Relaxed structures: Fe2As2O7

In Fe2As2O7, every As atom was replaced by P, Sb or Bi. Each began in the structure of Fe2As2O7, and the atoms and the lattice relaxed within its symmetry.

Fe2As2O7 (C2/m), spin-polarized, relaxed in HSE12s (our DFT code) (doubtful: it relaxed to a cell whose proportions differ from the given one's by over 8%):
{"group": "C2/m", "cell": {"a": 6.605, "b": 8.707, "c": 4.725, "beta": 101.76}, "sites": [["As", "4i", 0.2344, 0, 0.4029], ["Fe", "4g", 0, 0.3086, 0], ["O", "2c", 0, 0, 0.5], ["O", "4i", 0.1038, 0.5, 0.2782], ["O", "8j", 0.237, 0.1589, 0.2093]]}

Fe2As2O7 (C2/m), spin-polarized, relaxed in vdW-DF-cx (SIESTA):
{"group": "C2/m", "cell": {"a": 6.337, "b": 8.495, "c": 5.109, "beta": 99.93}, "sites": [["As", "4i", 0.2479, 0.5, 0.6068], ["Fe", "4g", 0, 0.3129, 0], ["O", "2c", 0, 0, 0.5], ["O", "4i", 0.0741, 0.5, 0.2638], ["O", "8j", 0.2338, 0.177, 0.1999]]}

Fe2P2O7 (C2/m), spin-polarized, relaxed in PBEsol (our DFT code):
{"group": "C2/m", "cell": {"a": 6.497, "b": 7.956, "c": 4.719, "beta": 100.83}, "sites": [["Fe", "4g", 0, 0.3376, 0], ["O", "2c", 0, 0, 0.5], ["O", "4i", 0.1272, 0.5, 0.3133], ["O", "8j", 0.2293, 0.1589, 0.219], ["P", "4i", 0.217, 0, 0.3983]]}

Fe2Sb2O7 (C2/m), spin-polarized, not the ground state, relaxed in PBEsol (our DFT code) (doubtful):
{"group": "C2/m", "cell": {"a": 6.557, "b": 8.663, "c": 5.426, "beta": 100.89}, "sites": [["Fe", "4g", 0, 0.3119, 0], ["O", "2c", 0, 0, 0.5], ["O", "4i", 0.0561, 0.5, 0.2619], ["O", "8j", 0.2254, 0.1855, 0.1879], ["Sb", "4i", 0.2425, 0.5, 0.6124]]}

Fe2Sb2O7 (C2/m), spin-polarized, not the ground state, relaxed in r2SCAN (our DFT code):
{"group": "C2/m", "cell": {"a": 6.434, "b": 9.056, "c": 5.315, "beta": 96.37}, "sites": [["Fe", "4g", 0, 0.297, 0], ["O", "2c", 0, 0, 0.5], ["O", "4i", 0.075, 0.5, 0.2792], ["O", "8j", 0.2433, 0.1793, 0.1981], ["Sb", "4i", 0.2327, 0.5, 0.6166]]}

Fe2Bi2O7 (C2/m), spin-polarized, unstable to distortion according to a learned potential, relaxed in r2SCAN (our DFT code) (doubtful):
{"group": "C2/m", "cell": {"a": 8.282, "b": 7.513, "c": 5.512, "beta": 104.72}, "sites": [["Bi", "4i", 0.2447, 0, 0.4705], ["Fe", "4g", 0, 0.3192, 0], ["O", "2c", 0, 0, 0.5], ["O", "4i", 0.0642, 0.5, 0.8065], ["O", "8j", 0.1786, 0.2507, 0.2319]]}

Fe2Bi2O7 (C2/m), spin-polarized, unstable to distortion according to a learned potential, relaxed in HSE06 (our DFT code) (doubtful):
{"group": "C2/m", "cell": {"a": 8.175, "b": 7.469, "c": 5.3, "beta": 102.57}, "sites": [["Bi", "4i", 0.2497, 0, 0.4713], ["Fe", "4g", 0, 0.3132, 0], ["O", "2c", 0, 0, 0.5], ["O", "4i", 0.0543, 0.5, 0.7803], ["O", "8j", 0.1855, 0.2463, 0.2417]]}

Fe2Bi2O7 (C2/m), spin-polarized, unstable to distortion according to a learned potential, relaxed in vdW-DF-cx (SIESTA):
{"group": "C2/m", "cell": {"a": 8.546, "b": 7.449, "c": 5.538, "beta": 106.74}, "sites": [["Bi", "4i", 0.2411, 0, 0.47], ["Fe", "4g", 0, 0.338, 0], ["O", "2c", 0, 0, 0.5], ["O", "4i", 0.0556, 0.5, 0.7887], ["O", "8j", 0.183, 0.2693, 0.2153]]}

Fe2Sb2O7 (C2/m), held on the lattice of Fe2As2O7, spin-polarized, relaxed in PBEsol (our DFT code) (doubtful):
{"group": "C2/m", "cell": {"a": 6.271, "b": 8.455, "c": 5.034, "beta": 100.49}, "sites": [["Fe", "4g", 0, 0.2988, 0], ["O", "2c", 0, 0, 0.5], ["O", "4i", 0.0652, 0.5, 0.2507], ["O", "8j", 0.249, 0.296, 0.774], ["Sb", "4i", 0.237, 0.5, 0.6155]]}

Fe2Sb2O7 (C2/m), held on the lattice of Fe2As2O7, spin-polarized, relaxed in r2SCAN (our DFT code) (doubtful: it relaxed to a cell whose proportions differ from the given one's by over 8%):
{"group": "C2/m", "cell": {"a": 6.595, "b": 8.633, "c": 4.758, "beta": 100.76}, "sites": [["Fe", "4g", 0, 0.2955, 0], ["O", "2c", 0, 0, 0.5], ["O", "4i", 0.0605, 0.5, 0.2513], ["O", "8j", 0.2491, 0.3051, 0.7758], ["Sb", "4i", 0.2408, 0.5, 0.6089]]}

Fe2Sb2O7 (C2/m), held on the lattice of Fe2As2O7, spin-polarized, relaxed in HSE06 (our DFT code) (doubtful: it relaxed to a cell whose proportions differ from the given one's by over 8%):
{"group": "C2/m", "cell": {"a": 6.616, "b": 8.739, "c": 4.748, "beta": 101.5}, "sites": [["Fe", "4g", 0, 0.2985, 0], ["O", "2c", 0, 0, 0.5], ["O", "4i", 0.0593, 0.5, 0.254], ["O", "8j", 0.2438, 0.1867, 0.2157], ["Sb", "4i", 0.2425, 0.5, 0.607]]}

Fe2Sb2O7 (C2/m), held on the lattice of Fe2As2O7, spin-polarized, relaxed in HSE12s (our DFT code) (doubtful: it relaxed to a cell whose proportions differ from the given one's by over 8%):
{"group": "C2/m", "cell": {"a": 6.604, "b": 8.705, "c": 4.726, "beta": 101.77}, "sites": [["Fe", "4g", 0, 0.2992, 0], ["O", "2c", 0, 0, 0.5], ["O", "4i", 0.0585, 0.5, 0.2553], ["O", "8j", 0.2428, 0.1855, 0.2154], ["Sb", "4i", 0.2433, 0.5, 0.6058]]}
